Relaxed structures from a DFT study of interstitial O in GeSe2 (I-42d)

They can include metastable forms and reference structures, such as a clean host or a free molecule. Learned potentials proposed many of the starting structures, and made any amorphous part.

A periodic cell (Ge32OSe64, charge +1, atomic moments summing to 0.7 μB), relaxed in r2SCAN+rVV10:
97
Lattice="0 -11.5864 -9.6418 -11.5864 0 -9.6418 11.5864 0 -9.6418" pbc="T T T"
Se -1.423 -10.108 -25.285
Ge -2.859 -8.676 -24.071
Ge 2.894 -8.652 -24.057
Se -4.308 -10.125 -22.887
Se 1.445 -10.113 -22.874
Se -1.442 -7.18 -22.892
Ge -2.853 -11.584 -21.712
Ge 2.893 -11.52 -21.647
Se -7.245 -10.138 -20.458
Se -1.435 -10.136 -20.493
Se 4.38 -10.112 -20.455
Se -4.373 -7.197 -20.528
Se -1.54 -4.264 -20.515
Se 1.529 -6.962 -20.199
Ge 0.011 -11.567 -19.285
Ge -5.734 -11.532 -19.284
Ge 5.813 -11.57 -19.246
Ge -0.12 -5.601 -19.189
Ge 0.038 -0.012 -19.23
O 0.636 -4.308 -18.16
Se -4.327 -10.059 -18.079
Se 1.416 -10.09 -18.083
Se 7.262 -10.11 -18.057
Se -7.235 -7.213 -18.064
Se -1.485 -7.173 -18.05
Se 4.398 -7.213 -18.076
Se -4.347 -4.332 -18.082
Se -1.429 -1.474 -18.066
Se -10.116 -10.156 -18.01
Se 3.116 -4.681 -17.153
Ge -0.078 -3.101 -17.006
Ge -0.064 -8.69 -16.88
Ge -5.776 -2.893 -16.858
Ge -11.555 -8.675 -16.844
Ge -5.793 -8.651 -16.848
Ge 5.842 -8.679 -16.821
Se 1.577 -1.725 -15.955
Se -1.518 -10.132 -15.692
Se 4.341 -10.106 -15.673
Se -7.233 -4.32 -15.652
Se -4.3 -1.468 -15.669
Se -7.233 -10.085 -15.628
Se 1.37 -7.286 -15.638
Se -10.124 -7.221 -15.642
Se -4.368 -7.221 -15.61
Se 7.28 -7.229 -15.631
Se -1.47 -4.425 -15.647
Se 4.655 -4.246 -15.472
Ge 2.868 -8.698 -14.456
Ge -2.843 -2.894 -14.46
Ge -2.909 -8.676 -14.439
Ge 2.866 -2.889 -14.348
Se 4.313 -7.214 -13.294
Se -10.133 -4.29 -13.25
Se 7.285 -4.208 -13.256
Se -7.233 -1.424 -13.266
Se -1.396 -1.44 -13.274
Se 4.316 -1.38 -13.261
Se 1.459 -10.153 -13.223
Se -4.325 -10.111 -13.19
Se -1.444 -7.265 -13.223
Se -7.289 -7.214 -13.157
Se 1.439 -4.377 -13.234
Se -4.29 -4.314 -13.24
Ge 8.664 -5.761 -12.074
Ge -2.867 -11.553 -12.004
Ge -2.869 -5.787 -12.042
Ge 2.9 -5.81 -12.011
Ge -8.676 -5.669 -12.002
Ge -8.671 -0.01 -12.023
Se -7.11 -4.239 -10.95
Se -4.316 -1.409 -10.854
Se -1.421 -10.145 -10.759
Se -4.321 -7.195 -10.802
Se 1.455 -7.248 -10.82
Se -1.403 -4.355 -10.85
Se 4.342 -4.341 -10.849
Se -10.089 -1.454 -10.773
Se 1.491 -1.412 -10.814
Se 7.251 -1.412 -10.826
Ge -5.763 -5.703 -9.661
Ge 0.022 -5.789 -9.616
Ge 5.793 -5.773 -9.631
Se -1.416 -1.448 -8.46
Se -1.415 -7.231 -8.405
Se -4.263 -4.359 -8.397
Se 1.473 -4.34 -8.428
Se -7.136 -1.443 -8.429
Se 4.371 -1.429 -8.407
Ge -5.556 -2.74 -7.251
Ge 0.039 -2.871 -7.248
Se -1.415 -4.285 -6.018
Se 1.469 -1.424 -6.042
Se -4.185 -1.304 -6.004
Ge 2.906 -2.866 -4.828
Ge -2.79 -2.805 -4.794
Se -1.377 -1.367 -3.562

A periodic cell (Ge16OSe32, charge -2), relaxed in r2SCAN+rVV10:
49
Lattice="-11.5864 0 0 0 -11.5864 0 -5.7932 -5.7932 9.6418" pbc="T T T"
Ge -11.529 -5.751 0.022
Ge -5.801 -0.091 0.069
Ge -11.611 -0.301 0.33
Se -1.791 -1.866 0.847
Se -9.998 -9.654 0.946
Se -4.247 -4.353 1.106
Se -7.194 -7.265 1.15
Se -4.347 -10.207 1.25
Se -1.393 -7.131 1.281
Se -7.179 -1.553 1.33
Se -10.246 -4.277 1.365
Ge -5.79 -8.705 2.403
Ge -11.464 -8.582 2.403
Ge -12.046 -3.046 2.359
Se -10.555 -11.883 2.481
Ge -5.699 -3.049 2.468
O -11.29 -13.392 3.404
Se -4.274 -13.121 3.647
Se -12.909 -10.102 3.588
Se -7.229 -10.117 3.644
Se -4.366 -7.239 3.593
Se -6.995 -4.475 3.736
Se -10.156 -7.193 3.831
Se -13.177 -4.508 3.807
Ge -8.684 -2.757 4.485
Ge -2.853 -8.674 4.748
Ge -8.684 -8.706 4.891
Ge -14.51 -14.526 4.969
Se -10.016 -10.362 5.981
Se -4.282 -10.145 5.953
Se -9.945 -4.311 6.01
Se -7.105 -13.29 6.136
Se -13.012 -13.043 6.076
Se -13.083 -7.236 6.073
Se -7.264 -7.321 6.176
Se -4.377 -4.324 6.24
Ge -8.509 -11.789 7.176
Ge -14.421 -11.519 7.223
Ge -14.532 -5.85 7.347
Ge -8.687 -5.753 7.325
Se -10.088 -13.091 8.427
Se -7.195 -10.224 8.361
Se -10.237 -7.268 8.372
Se -13.05 -16.016 8.541
Se -15.829 -12.943 8.473
Se -12.957 -10.123 8.451
Se -15.929 -7.332 8.505
Se -7.141 -16.102 8.691
Ge -11.502 -11.615 9.614

A periodic cell (Ge32OSe64, charge -2), relaxed in r2SCAN+rVV10:
97
Lattice="0 -11.5864 -9.6418 -11.5864 0 -9.6418 11.5864 0 -9.6418" pbc="T T T"
Ge -0.037 -8.739 -26.482
Se -1.491 -10.156 -25.258
Ge 2.867 -8.681 -24.072
Ge -2.927 -8.704 -24.047
Se -4.309 -10.162 -22.806
Se 1.447 -10.128 -22.832
Se -1.477 -7.279 -22.828
Ge -2.906 -5.807 -21.634
Ge -2.841 -11.56 -21.549
Se 1.483 -7.099 -20.576
Se 4.401 -10.178 -20.528
Se -1.442 -4.326 -20.512
Se -7.321 -10.116 -20.356
Se -4.352 -7.242 -20.422
Se -1.344 -10.263 -20.247
Ge 0.027 -5.739 -19.308
Ge -5.83 -11.57 -19.249
Ge -5.766 -5.776 -19.209
Se 1.587 -9.716 -18.412
Se 7.241 -10.123 -18.072
Se 4.325 -7.269 -18.124
Se -4.27 -4.312 -18.121
Se 1.469 -4.288 -18.102
Se -1.412 -1.435 -18.057
Se -10.164 -10.164 -18.045
Se -4.365 -10.173 -18.015
Se -7.223 -7.211 -18.013
Se -1.396 -7.111 -18.011
Ge 0.123 -8.614 -16.959
Ge 5.778 -8.684 -16.882
Ge 0.027 -2.887 -16.855
Ge 5.773 -2.937 -16.893
Ge -5.806 -8.698 -16.841
Ge -5.694 -2.929 -16.815
Se -1.293 -10.165 -15.786
Se -4.345 -7.271 -15.657
Se 7.24 -7.261 -15.659
Se 4.331 -4.37 -15.668
Se -4.219 -1.437 -15.677
Se -7.272 -10.123 -15.637
Se 4.358 -10.123 -15.65
Se -10.197 -7.275 -15.648
Se 1.451 -7.204 -15.568
Se -1.4 -4.314 -15.617
Se 1.461 -1.468 -15.611
Se -7.05 -4.275 -15.522
Ge -2.816 -8.757 -14.603
Ge 2.899 -8.691 -14.446
Ge 8.618 -2.96 -14.43
Ge -2.844 -2.869 -14.405
Ge 2.917 -2.92 -14.431
Se -10.07 -4.174 -13.519
Se -4.272 -10.168 -13.342
Se 1.513 -10.21 -13.278
Se -1.441 -7.312 -13.319
Se -7.309 -7.191 -13.274
Se -4.293 -4.377 -13.274
Se 4.356 -7.272 -13.207
Se 1.488 -4.363 -13.202
Se -7.16 -1.491 -13.156
Se 4.331 -1.441 -13.245
Se 7.196 -4.354 -13.135
Se -1.433 -1.456 -13.128
Ge -8.772 -5.599 -12.232
Ge -2.894 -5.902 -12.112
Ge -8.578 -0.035 -12.07
Ge 2.925 -5.822 -11.999
Ge 2.869 -0.027 -12.003
Se -1.437 -10.182 -10.871
Se -4.398 -7.278 -10.9
Se -1.434 -4.499 -10.903
Se -7.219 -4.311 -10.947
Se -10.125 -1.439 -10.899
Se -4.45 -1.401 -10.896
Se 1.49 -7.296 -10.823
Se 1.478 -1.49 -10.812
Se 7.279 -1.433 -10.84
Se 4.306 -4.368 -10.739
Ge -5.857 -5.806 -9.724
Ge -11.555 -0.029 -9.669
Ge 0.017 -5.877 -9.634
Ge 5.818 -0.014 -9.625
Ge 0.031 -0.249 -9.32
Se -1.766 -1.843 -8.899
Se -1.461 -7.315 -8.453
Se -4.4 -4.387 -8.492
Se -7.257 -1.457 -8.408
Se 4.427 -1.466 -8.381
Se 1.296 -4.373 -8.332
Ge -0.497 -3.096 -7.393
Se 1.064 -0.395 -7.151
O 0.254 -1.899 -6.302
Se -1.705 -4.543 -5.992
Se -4.394 -1.512 -6.003
Ge 2.877 -2.518 -5.223
Se -1.458 -1.492 -3.684
Ge -2.867 -0.031 -2.459

A periodic cell (Ge16OSe32, charge -2), relaxed in r2SCAN+rVV10:
49
Lattice="-11.5864 0 0 0 -11.5864 0 -5.7932 -5.7932 9.6418" pbc="T T T"
Ge -5.737 -0.026 0.015
Ge -11.563 -11.594 0.102
Ge -0.327 -5.409 0.201
Se -1.501 -7.368 1.059
Se -7.213 -7.25 1.125
Se -10.085 -10.102 1.208
Se -4.312 -10.128 1.208
Se -10.022 -4.353 1.193
Se -4.34 -4.362 1.197
O -1.363 -4.311 1.236
Se -7.185 -1.441 1.246
Se -1.457 -1.304 1.34
Ge -11.854 -3.242 2.245
Ge -11.593 -8.641 2.312
Ge -5.759 -8.638 2.376
Ge -5.788 -2.954 2.437
Se -10.142 -7.189 3.513
Se -10.25 -13.195 3.565
Se -13.005 -10.064 3.599
Se -7.216 -10.076 3.573
Se -4.313 -7.187 3.57
Se -7.212 -4.393 3.642
Se -4.319 -13.124 3.656
Se -12.914 -4.399 4.125
Ge -8.729 -8.654 4.732
Ge -8.759 -2.911 4.741
Ge -2.889 -8.655 4.795
Ge -14.477 -14.507 4.971
Se -10.178 -10.146 5.851
Se -7.273 -7.22 5.937
Se -7.28 -13.105 5.955
Se -4.339 -10.092 5.961
Se -13.104 -12.941 6.087
Se -13.081 -7.284 6.136
Se -10.099 -4.388 6.068
Se -4.369 -4.328 6.189
Ge -8.705 -11.575 7.058
Ge -14.589 -11.556 7.301
Ge -14.507 -5.806 7.324
Ge -8.656 -5.815 7.255
Se -7.229 -10.076 7.995
Se -7.196 -15.988 8.449
Se -10.147 -12.955 8.359
Se -13.033 -10.078 8.399
Se -13.002 -15.965 8.481
Se -16.088 -12.845 8.468
Se -15.917 -7.267 8.541
Se -10.085 -7.282 8.471
Ge -11.605 -11.526 9.584

A periodic cell (Ge32OSe64, charge -2), relaxed in r2SCAN+rVV10:
97
Lattice="0 -11.5864 -9.6418 -11.5864 0 -9.6418 11.5864 0 -9.6418" pbc="T T T"
Ge -0.017 -8.71 -26.5
Se -1.5 -10.166 -25.355
Ge 2.872 -8.678 -24.073
Se -1.524 -7.291 -22.98
Se -4.408 -10.139 -22.91
Se 1.427 -10.13 -22.892
Ge -2.951 -11.535 -21.656
Ge 2.759 -5.844 -21.641
Se -1.364 -4.284 -20.972
Se 4.317 -10.164 -20.485
Se -7.293 -10.13 -20.471
Se -1.504 -10.094 -20.453
Se -4.319 -7.18 -20.531
Se 1.241 -7.107 -20.46
Ge -0.024 -11.546 -19.294
Ge -5.748 -5.769 -19.271
Ge 5.71 -5.789 -19.286
Ge -5.853 -11.554 -19.234
Ge -0.007 -0.014 -19.217
Ge -0.266 -5.422 -19.098
Se -1.474 -7.373 -18.223
Se 7.188 -10.167 -18.094
Se -10.139 -10.075 -18.108
Se -4.394 -10.093 -18.061
Se 4.268 -7.255 -18.107
Se -7.212 -7.201 -18.063
Se -4.281 -4.346 -18.081
O -1.327 -4.329 -18.075
Se 1.603 -4.342 -18.081
Se 1.435 -10.174 -18.046
Se -1.459 -1.297 -17.941
Ge -0.252 -3.247 -17.055
Ge -0.021 -8.65 -16.937
Ge 5.727 -8.702 -16.929
Ge -5.744 -2.922 -16.885
Ge 5.709 -2.881 -16.873
Ge -5.804 -8.646 -16.821
Se -7.267 -10.103 -15.659
Se -1.436 -10.088 -15.661
Se 4.286 -10.121 -15.691
Se 7.195 -7.285 -15.734
Se 1.418 -7.221 -15.694
Se -7.197 -4.335 -15.66
Se 1.263 -1.561 -15.712
Se -10.177 -7.259 -15.643
Se -4.351 -7.213 -15.618
Se 4.304 -4.296 -15.623
Se -4.301 -1.511 -15.642
Se -1.339 -4.398 -15.18
Ge 2.848 -8.668 -14.479
Ge 8.632 -8.731 -14.511
Ge -8.658 -2.9 -14.465
Ge 2.771 -2.826 -14.516
Ge -2.904 -8.681 -14.447
Ge -2.901 -2.934 -14.335
Se 7.187 -4.372 -13.43
Se 1.426 -10.124 -13.255
Se 4.325 -7.269 -13.259
Se -7.313 -7.196 -13.253
Se -10.131 -4.289 -13.274
Se 4.28 -1.473 -13.256
Se -7.257 -1.393 -13.272
Se -4.348 -10.13 -13.246
Se -1.499 -7.28 -13.152
Se 1.461 -4.366 -13.234
Se -1.517 -1.387 -13.186
Se -4.393 -4.302 -13.09
Ge 8.671 -5.753 -12.187
Ge -2.898 -11.582 -12.056
Ge 2.929 -5.769 -12.051
Ge 2.871 -0.001 -12.072
Ge 2.856 -11.583 -12.042
Ge -2.942 -5.803 -11.979
Se -7.282 -4.379 -10.9
Se 7.246 -1.465 -10.882
Se 1.407 -1.414 -10.857
Se -1.43 -10.168 -10.848
Se -4.373 -7.243 -10.766
Se 1.493 -7.213 -10.82
Se -1.467 -4.37 -10.795
Se 4.389 -4.345 -10.847
Se -10.158 -1.442 -10.825
Se -4.386 -1.389 -10.784
Ge 5.783 -0.036 -9.686
Ge 0.014 -5.799 -9.624
Se -1.44 -1.44 -8.451
Se -1.436 -7.234 -8.419
Se -4.444 -4.337 -8.437
Se 1.45 -4.337 -8.436
Se 4.378 -1.482 -8.443
Se -7.315 -1.408 -8.41
Ge 0.012 -2.874 -7.247
Se -1.467 -4.303 -6.076
Se 1.49 -1.457 -6.056
Se -4.376 -1.431 -6.102
Ge -2.942 -2.871 -4.89
Se -1.499 -1.393 -3.72

A periodic cell (Ge16OSe32, charge -2), relaxed in r2SCAN+rVV10:
49
Lattice="-11.5864 0 0 0 -11.5864 0 -5.7932 -5.7932 9.6418" pbc="T T T"
Ge -11.516 -0.013 0.018
Se -1.395 -7.17 1.046
Se -4.386 -4.434 1.03
Se -10.023 -10.217 1.216
Se -4.448 -10.085 1.192
Se -1.349 -1.494 1.21
Se -7.336 -1.376 1.184
Se -7.327 -7.185 1.369
Se -10.043 -4.391 1.373
Ge -11.478 -8.623 2.285
Ge -5.888 -2.972 2.26
Ge -5.847 -8.659 2.462
Ge -11.527 -2.921 2.47
Se -4.496 -13.054 3.49
Se -12.867 -10.117 3.534
Se -4.26 -7.271 3.558
Se -13.109 -4.311 3.569
Se -10.082 -7.327 3.706
Se -7.297 -4.281 3.684
Se -10.153 -13.05 3.755
Se -7.201 -10.125 3.751
Ge -14.348 -8.723 4.711
Ge -3.043 -2.865 4.703
Ge -8.661 -14.439 4.987
Ge -8.69 -8.741 5.003
Se -13.123 -13.069 5.878
Se -4.257 -10.12 5.879
Se -13.008 -7.218 5.981
Se -4.396 -4.376 5.957
Se -7.235 -7.18 6.066
Se -10.122 -4.393 6.072
Se -7.314 -13.011 6.293
Se -10.034 -10.158 6.309
Ge -14.48 -11.586 7.161
Ge -14.496 -5.787 7.157
Ge -8.681 -5.79 7.32
Ge -8.681 -11.603 7.768
Se -10.724 -13.105 8.013
Se -6.705 -10.05 8.074
Se -13.035 -15.917 8.331
Se -15.933 -7.241 8.361
Se -7.231 -15.939 8.535
Se -15.799 -13.012 8.49
Se -13.165 -10.146 8.479
Se -10.139 -7.23 8.522
Ge -11.657 -17.353 9.628
Ge -11.704 -11.696 9.564
O -8.693 -11.659 9.562
Ge -17.264 -11.471 9.589

A periodic cell (Ge16OSe32), relaxed in r2SCAN+rVV10:
49
Lattice="-11.5864 0 0 0 -11.5864 0 -5.7932 -5.7932 9.6418" pbc="T T T"
Ge -5.789 -0.079 0.029
Se -10.102 -9.515 0.802
Se -4.355 -10.178 1.185
Se -7.195 -7.254 1.156
Se -1.514 -7.001 1.239
Se -10.138 -4.352 1.188
Se -4.314 -4.36 1.241
Se -1.557 -1.748 1.209
O -10.652 -11.2 1.298
Se -7.219 -1.5 1.272
Ge -11.553 -8.401 2.346
Ge -5.781 -8.711 2.38
Ge -11.594 -3.006 2.479
Ge -5.769 -2.945 2.463
Se -12.863 -10.092 3.401
Se -10.15 -13.114 3.646
Se -7.297 -10.093 3.567
Se -4.284 -7.311 3.578
Se -7.24 -4.393 3.632
Se -4.32 -13.103 3.686
Se -10.16 -7.072 3.734
Se -13.006 -4.421 3.75
Ge -14.357 -8.763 4.703
Ge -8.72 -8.633 4.784
Ge -8.677 -2.943 4.845
Ge -14.455 -2.949 4.904
Se -10.134 -10.152 5.944
Se -4.223 -10.235 5.86
Se -7.233 -13.048 5.99
Se -13.007 -7.297 5.996
Se -7.245 -7.248 6.017
Se -12.991 -13.099 6.098
Se -4.336 -4.405 6.069
Se -10.08 -4.312 6.174
Ge -14.411 -11.579 7.223
Ge -8.671 -11.568 7.155
Ge -14.509 -5.924 7.221
Ge -8.634 -5.812 7.299
Se -7.19 -10.088 8.256
Se -15.895 -7.478 8.343
Se -13.066 -16.07 8.448
Se -15.956 -12.977 8.408
Se -10.091 -12.99 8.418
Se -13.002 -10.123 8.448
Se -10.106 -7.277 8.454
Se -7.086 -16.086 8.552
Ge -11.541 -11.566 9.638
Ge -5.83 -11.497 9.581
Ge -5.85 -6.214 9.629

A periodic cell (Ge32OSe64), relaxed in r2SCAN+rVV10:
97
Lattice="0 -11.5864 -9.6418 -11.5864 0 -9.6418 11.5864 0 -9.6418" pbc="T T T"
O 0.864 -11.215 -27.624
Se -1.301 -10.064 -25.483
Ge -2.801 -8.723 -24.196
Se -4.272 -10.143 -22.996
Se -1.423 -7.252 -22.954
Se 1.456 -10.102 -22.923
Ge -2.883 -11.572 -21.712
Ge 2.89 -11.544 -21.708
Ge 8.719 -11.569 -21.641
Se -7.258 -10.18 -20.51
Se -1.462 -10.117 -20.497
Se 4.348 -10.135 -20.475
Se -4.34 -7.255 -20.52
Se 1.459 -7.248 -20.502
Se -1.44 -4.409 -20.529
Ge -0.007 -11.549 -19.288
Ge -5.755 -5.796 -19.296
Ge 0.003 -5.827 -19.289
Ge 5.788 -5.771 -19.253
Ge -0.103 -0.394 -19.32
Se -10.108 -9.549 -18.42
Se -4.364 -10.129 -18.089
Se 1.431 -10.117 -18.066
Se 7.228 -10.148 -18.07
Se -7.214 -7.228 -18.094
Se -1.447 -7.248 -18.065
Se -4.321 -4.355 -18.079
Se -1.572 -1.769 -18.116
Se 4.356 -7.224 -18.045
Se 1.439 -4.408 -18.049
Ge -5.807 -8.699 -16.871
Ge 5.795 -8.692 -16.867
Ge -5.783 -2.916 -16.886
Ge 5.784 -2.873 -16.851
Ge -0.012 -8.687 -16.847
Ge -0.017 -3.001 -16.823
Se -7.296 -10.101 -15.677
Se 4.343 -10.122 -15.652
Se -4.357 -7.265 -15.657
Se 7.281 -7.274 -15.685
Se -7.253 -4.346 -15.701
Se -4.342 -1.483 -15.669
Se 1.423 -1.479 -15.699
Se -1.46 -10.132 -15.647
Se 1.432 -7.255 -15.627
Se 4.342 -4.313 -15.645
Se -10.14 -7.067 -15.539
Se -1.434 -4.408 -15.549
Ge -8.701 -8.621 -14.471
Ge 2.88 -2.873 -14.455
Ge -2.907 -8.695 -14.44
Ge 2.89 -8.694 -14.436
Ge -2.899 -2.912 -14.445
Se 7.267 -4.351 -13.268
Se -10.105 -4.343 -13.262
Se -7.242 -1.436 -13.283
Se -1.454 -1.421 -13.294
Se 4.322 -1.419 -13.264
Se -4.32 -10.125 -13.19
Se 1.444 -10.127 -13.222
Se -1.478 -7.265 -13.203
Se -7.231 -7.241 -13.223
Se 4.328 -7.244 -13.231
Se -4.359 -4.342 -13.247
Se 1.467 -4.325 -13.229
Ge 8.702 -5.836 -12.1
Ge -8.718 -0.039 -12.059
Ge -8.677 -5.787 -12.038
Ge -2.917 -5.78 -12.036
Ge 2.921 -5.756 -12.034
Se -10.113 -1.609 -10.959
Se -1.479 -4.271 -10.913
Se -4.339 -1.421 -10.867
Se 1.438 -1.392 -10.863
Se -4.345 -7.212 -10.804
Se 1.399 -7.149 -10.833
Se -7.258 -4.341 -10.811
Se 4.389 -4.336 -10.844
Se 7.24 -1.435 -10.846
Se -1.331 -10.247 -10.741
Ge -0.035 -5.653 -9.651
Ge -5.794 -0.004 -9.644
Ge 5.787 -0.004 -9.637
Se 1.445 -4.237 -8.471
Se -1.501 -6.979 -8.366
Se -4.362 -4.31 -8.42
Se 4.357 -1.459 -8.435
Se -7.239 -1.423 -8.416
Se -1.446 -1.395 -8.426
Ge 0.034 -8.399 -7.261
Ge 0.003 -2.831 -7.223
Se -1.439 -4.276 -6.021
Se -4.358 -1.432 -6
Se 1.464 -1.425 -6.001
Ge -2.897 -2.865 -4.804
Ge 2.913 -2.896 -4.835
Se -1.457 -1.426 -3.598

A periodic cell (Ge16OSe32), relaxed in r2SCAN+rVV10:
49
Lattice="-11.5864 0 0 0 -11.5864 0 -5.7932 -5.7932 9.6418" pbc="T T T"
Ge -0.047 -11.481 0.009
Ge -0.032 -5.794 0.015
Ge -5.787 -5.809 0.07
Se -7.16 -1.505 1.061
Se -10.178 -10.079 1.248
Se -4.348 -10.149 1.211
Se -7.255 -7.256 1.242
Se -10.169 -4.325 1.169
Se -1.467 -1.417 1.155
Se -4.324 -4.363 1.252
Se -1.435 -7.147 1.358
Ge -5.846 -8.759 2.416
Ge -11.606 -2.86 2.353
Ge -5.754 -2.866 2.399
Ge -11.578 -8.627 2.498
Se -10.111 -12.992 3.464
Se -7.248 -10.315 3.514
Se -4.349 -12.999 3.636
Se -4.407 -7.315 3.644
Se -13.026 -4.283 3.618
Se -7.257 -4.279 3.598
Se -13.028 -10.101 3.666
Se -10.023 -7.321 3.75
Ge -14.482 -14.441 4.828
Ge -8.724 -14.397 4.766
Ge -8.823 -9.074 4.783
Ge -2.936 -8.708 4.878
Se -7.166 -6.686 5.784
Se -7.262 -13.01 6.007
Se -10.305 -10.424 6.006
Se -13.078 -7.242 6.046
Se -4.332 -4.327 6.02
Se -13.052 -13.009 6.053
Se -4.364 -10.145 6.105
Se -10.198 -4.126 6.052
O -7.851 -8.342 6.159
Ge -14.481 -5.755 7.247
Ge -8.667 -5.506 7.218
Ge -8.728 -11.652 7.279
Ge -14.497 -11.595 7.29
Se -10.009 -7.166 8.281
Se -12.987 -15.931 8.431
Se -7.281 -10.168 8.444
Se -15.959 -13.044 8.469
Se -13.039 -10.167 8.506
Se -15.951 -7.138 8.486
Se -7.28 -15.727 8.575
Se -10.134 -13.073 8.554
Ge -11.498 -5.817 9.561

A periodic cell (Ge32OSe64), relaxed in r2SCAN+rVV10:
97
Lattice="0 -11.5864 -9.6418 -11.5864 0 -9.6418 11.5864 0 -9.6418" pbc="T T T"
Se -1.444 -10.128 -25.325
Ge 2.772 -9.085 -24.157
Ge -2.895 -8.701 -24.105
Se 1.311 -10.472 -22.952
Se -4.318 -10.157 -22.897
Se -1.462 -7.26 -22.89
O 3.709 -8.347 -22.786
Ge 8.673 -11.566 -21.67
Ge -2.891 -5.797 -21.691
Se 1.593 -7.184 -20.646
Se -1.44 -10.179 -20.49
Se 4.316 -10.169 -20.521
Se -7.223 -10.123 -20.468
Se -4.341 -7.232 -20.482
Se -1.407 -4.382 -20.505
Ge 0.088 -5.839 -19.375
Ge 5.772 -11.57 -19.285
Ge -5.799 -5.801 -19.274
Se -1.382 -7.256 -18.171
Se -10.15 -10.122 -18.065
Se -4.344 -10.125 -18.106
Se 1.444 -10.13 -18.108
Se 7.221 -10.124 -18.089
Se -7.244 -7.234 -18.056
Se 4.367 -7.223 -18.104
Se 1.46 -4.366 -18.132
Se -4.365 -4.343 -18.076
Se -1.42 -1.46 -18.107
Ge -5.817 -8.723 -16.885
Ge 0.012 -8.687 -16.895
Ge 5.794 -8.664 -16.882
Ge -5.778 -2.874 -16.864
Ge 0.003 -2.946 -16.923
Ge -11.557 -8.669 -16.834
Se -7.214 -10.287 -15.779
Se -1.446 -10.117 -15.689
Se 4.339 -10.094 -15.676
Se -4.356 -7.282 -15.69
Se 1.443 -7.233 -15.688
Se 7.247 -7.248 -15.654
Se -1.439 -4.369 -15.691
Se 4.365 -4.346 -15.681
Se -4.314 -1.456 -15.661
Se 1.448 -1.518 -15.715
Se -10.025 -7.343 -15.574
Se -7.273 -4.274 -15.648
Ge -2.892 -8.69 -14.464
Ge 2.891 -8.66 -14.467
Ge -2.862 -2.91 -14.477
Ge 2.897 -2.932 -14.475
Ge 8.69 -2.875 -14.432
Se -7.171 -6.709 -13.514
Se 1.456 -10.1 -13.25
Se -1.458 -7.233 -13.265
Se 1.449 -4.355 -13.255
Se -4.316 -4.339 -13.261
Se -1.421 -1.469 -13.267
Se -7.24 -1.357 -13.283
Se -4.34 -10.11 -13.24
Se 4.331 -7.227 -13.249
Se 7.256 -4.33 -13.23
Se -10.166 -4.118 -13.189
Se 4.337 -1.514 -13.239
Ge -8.642 -5.528 -12.056
Ge -2.878 -0.03 -12.064
Ge 2.903 -11.534 -12.042
Ge -2.895 -5.8 -12.044
Ge 2.892 -5.788 -12.035
Ge 2.88 -0.102 -12.018
Se -4.35 -1.46 -10.882
Se -1.464 -10.121 -10.83
Se -4.358 -7.211 -10.827
Se 1.442 -7.233 -10.838
Se -1.439 -4.357 -10.847
Se 4.337 -4.35 -10.821
Se -10.125 -1.393 -10.837
Se 7.236 -1.43 -10.824
Se -7.225 -4.188 -10.708
Se 1.464 -1.513 -10.747
Ge -5.768 -0.003 -9.661
Ge -0.002 -11.556 -9.639
Ge 0.005 -5.789 -9.628
Ge -5.783 -5.737 -9.635
Ge 0.001 -0.026 -9.628
Se -1.415 -7.22 -8.383
Se 1.437 -4.375 -8.378
Se -4.32 -4.341 -8.397
Se -1.454 -1.45 -8.418
Se -7.198 -1.444 -8.441
Se 4.36 -1.444 -8.427
Ge -5.77 -2.889 -7.218
Ge -0.005 -2.888 -7.216
Se 1.435 -1.389 -6.081
Se -1.436 -4.312 -5.979
Se -4.355 -1.442 -5.987
Ge 2.879 -2.781 -4.828
Se -1.466 -1.414 -3.593

A periodic cell (Ge16OSe32), relaxed in r2SCAN+rVV10:
49
Lattice="-11.5864 0 0 0 -11.5864 0 -5.7932 -5.7932 9.6418" pbc="T T T"
Ge -5.776 -11.557 0.032
Ge -5.702 -5.729 0.018
Ge -0.014 -0.01 0.005
Se -10.228 -4.458 1.065
Se -4.312 -10.116 1.216
Se -7.189 -7.183 1.176
Se -1.451 -1.495 1.169
Se -7.204 -1.426 1.249
Se -10.207 -10.162 1.276
Se -1.634 -7.224 1.335
Se -4.278 -4.331 1.302
Ge -11.58 -2.968 2.334
Ge -11.647 -8.651 2.404
Ge -5.777 -8.652 2.385
Ge -5.771 -2.891 2.445
Se -10.085 -13.093 3.463
Se -13.056 -10.093 3.648
Se -7.235 -10.092 3.563
Se -10.148 -7.209 3.554
Se -7.224 -4.352 3.618
Se -13.041 -4.327 3.625
Se -4.349 -13.011 3.651
Se -4.425 -7.254 3.729
Ge -8.703 -8.661 4.748
Ge -14.444 -14.424 4.829
Ge -8.7 -2.909 4.782
Ge -2.936 -8.692 4.867
Se -10.155 -10.159 5.853
Se -12.883 -13.063 5.987
Se -7.275 -13.023 5.995
Se -7.276 -7.244 6.014
Se -10.143 -4.323 6.027
Se -4.298 -4.289 6.038
Se -4.259 -10.249 6.082
Se -13.057 -7.243 6.05
Ge -8.754 -11.556 7.151
Ge -14.084 -11.389 7.166
Ge -8.697 -5.775 7.22
Ge -14.474 -5.764 7.253
Se -16.392 -13.095 8.27
Se -7.229 -15.929 8.43
Se -10.15 -13.005 8.394
Se -7.434 -10.089 8.438
Se -12.677 -9.933 8.362
Se -15.916 -7.216 8.444
Se -10.137 -7.203 8.447
Se -13.022 -15.921 8.461
O -14.831 -12.202 8.611
Ge -6.074 -11.613 9.633
